Relaxed structures: TiSiC2

Biaxial strain was applied to TiSiC2 in the (110) plane. Positive strain is tensile. Indices refer to the conventional cell of the ordered crystal (P-4m2). The atoms and the rest of the lattice relaxed, so that the only stress is the imposed one.

TiSiC2 (P-4m2), relaxed in BLYP (VASP):
{"group": "P-4m2", "cell": {"a": 3.232, "c": 4.682}, "sites": [["C", "2g", 0, 0.5, 0.2291], ["Si", "1b", 0.5, 0.5, 0], ["Ti", "1d", 0, 0, 0.5]]}

TiSiC2 (P-4m2), relaxed in rSCAN (VASP):
{"group": "P-4m2", "cell": {"a": 3.186, "c": 4.613}, "sites": [["C", "2g", 0, 0.5, 0.2283], ["Si", "1b", 0.5, 0.5, 0], ["Ti", "1d", 0, 0, 0.5]]}

TiSiC2 (P-4m2), -2% biaxial strain in the (110) plane, relaxed in PBEsol (Quantum ESPRESSO):
{"group": "C222", "cell": {"a": 4.402, "b": 4.612, "c": 4.514}, "sites": [["C", "4k", 0.25, 0.25, 0.7703], ["Si", "2b", 0, 0.5, 0], ["Ti", "2d", 0, 0, 0.5]]}

TiSiC2 (P-4m2), -2% biaxial strain in the (110) plane, relaxed in BLYP (VASP):
{"group": "C222", "cell": {"a": 4.48, "b": 4.675, "c": 4.589}, "sites": [["C", "4k", 0.25, 0.25, 0.7711], ["Si", "2b", 0, 0.5, 0], ["Ti", "2d", 0, 0, 0.5]]}

TiSiC2 (P-4m2), -2% biaxial strain in the (110) plane, relaxed in rSCAN (VASP):
{"group": "C222", "cell": {"a": 4.416, "b": 4.616, "c": 4.521}, "sites": [["C", "4k", 0.25, 0.25, 0.7719], ["Si", "2b", 0, 0.5, 0], ["Ti", "2d", 0, 0, 0.5]]}

TiSiC2 (P-4m2), -1% biaxial strain in the (110) plane, relaxed in PBEsol (Quantum ESPRESSO):
{"group": "C222", "cell": {"a": 4.447, "b": 4.554, "c": 4.56}, "sites": [["C", "4k", 0.25, 0.25, 0.7702], ["Si", "2b", 0, 0.5, 0], ["Ti", "2d", 0, 0, 0.5]]}

TiSiC2 (P-4m2), -1% biaxial strain in the (110) plane, relaxed in BLYP (VASP):
{"group": "C222", "cell": {"a": 4.525, "b": 4.624, "c": 4.635}, "sites": [["C", "4k", 0.25, 0.25, 0.771], ["Si", "2b", 0, 0.5, 0], ["Ti", "2d", 0, 0, 0.5]]}

TiSiC2 (P-4m2), -1% biaxial strain in the (110) plane, relaxed in rSCAN (VASP):
{"group": "C222", "cell": {"a": 4.461, "b": 4.561, "c": 4.567}, "sites": [["C", "4k", 0.25, 0.25, 0.7718], ["Si", "2b", 0, 0.5, 0], ["Ti", "2d", 0, 0, 0.5]]}

TiSiC2 (P-4m2), +1% biaxial strain in the (110) plane, relaxed in PBEsol (Quantum ESPRESSO):
{"group": "C222", "cell": {"a": 4.427, "b": 4.537, "c": 4.652}, "sites": [["C", "4k", 0.25, 0.25, 0.2298], ["Si", "2b", 0, 0.5, 0], ["Ti", "2d", 0, 0, 0.5]]}

TiSiC2 (P-4m2), +1% biaxial strain in the (110) plane, relaxed in BLYP (VASP):
{"group": "C222", "cell": {"a": 4.516, "b": 4.617, "c": 4.729}, "sites": [["C", "4k", 0.25, 0.25, 0.2291], ["Si", "2b", 0, 0.5, 0], ["Ti", "2d", 0, 0, 0.5]]}

TiSiC2 (P-4m2), +1% biaxial strain in the (110) plane, relaxed in rSCAN (VASP):
{"group": "C222", "cell": {"a": 4.445, "b": 4.551, "c": 4.66}, "sites": [["C", "4k", 0.25, 0.25, 0.2283], ["Si", "2b", 0, 0.5, 0], ["Ti", "2d", 0, 0, 0.5]]}

TiSiC2 (P-4m2), +2% biaxial strain in the (110) plane, relaxed in PBEsol (Quantum ESPRESSO):
{"group": "C222", "cell": {"a": 4.357, "b": 4.582, "c": 4.698}, "sites": [["C", "4k", 0.25, 0.25, 0.2297], ["Si", "2b", 0, 0.5, 0], ["Ti", "2d", 0, 0, 0.5]]}

TiSiC2 (P-4m2), +2% biaxial strain in the (110) plane, relaxed in BLYP (VASP):
{"group": "C222", "cell": {"a": 4.459, "b": 4.662, "c": 4.776}, "sites": [["C", "4k", 0.25, 0.25, 0.2291], ["Si", "2b", 0, 0.5, 0], ["Ti", "2d", 0, 0, 0.5]]}

TiSiC2 (P-4m2), +2% biaxial strain in the (110) plane, relaxed in rSCAN (VASP):
{"group": "C222", "cell": {"a": 4.383, "b": 4.596, "c": 4.706}, "sites": [["C", "4k", 0.25, 0.25, 0.2283], ["Si", "2b", 0, 0.5, 0], ["Ti", "2d", 0, 0, 0.5]]}

TiSiC2 (P-4m2), +2% biaxial strain in the (110) plane, other dimensions held, relaxed in PBEsol (Quantum ESPRESSO):
{"group": "C222", "cell": {"a": 4.492, "b": 4.582, "c": 4.698}, "sites": [["C", "4k", 0.25, 0.25, 0.2302], ["Si", "2b", 0, 0.5, 0], ["Ti", "2d", 0, 0, 0.5]]}

TiSiC2 (P-4m2), +2% biaxial strain in the (110) plane, other dimensions held, relaxed in BLYP (VASP):
{"group": "C222", "cell": {"a": 4.571, "b": 4.662, "c": 4.776}, "sites": [["C", "4k", 0.25, 0.25, 0.2297], ["Si", "2b", 0, 0.5, 0], ["Ti", "2d", 0, 0, 0.5]]}

TiSiC2 (P-4m2), +2% biaxial strain in the (110) plane, other dimensions held, relaxed in rSCAN (VASP):
{"group": "C222", "cell": {"a": 4.506, "b": 4.596, "c": 4.706}, "sites": [["C", "4k", 0.25, 0.25, 0.2288], ["Si", "2b", 0, 0.5, 0], ["Ti", "2d", 0, 0, 0.5]]}
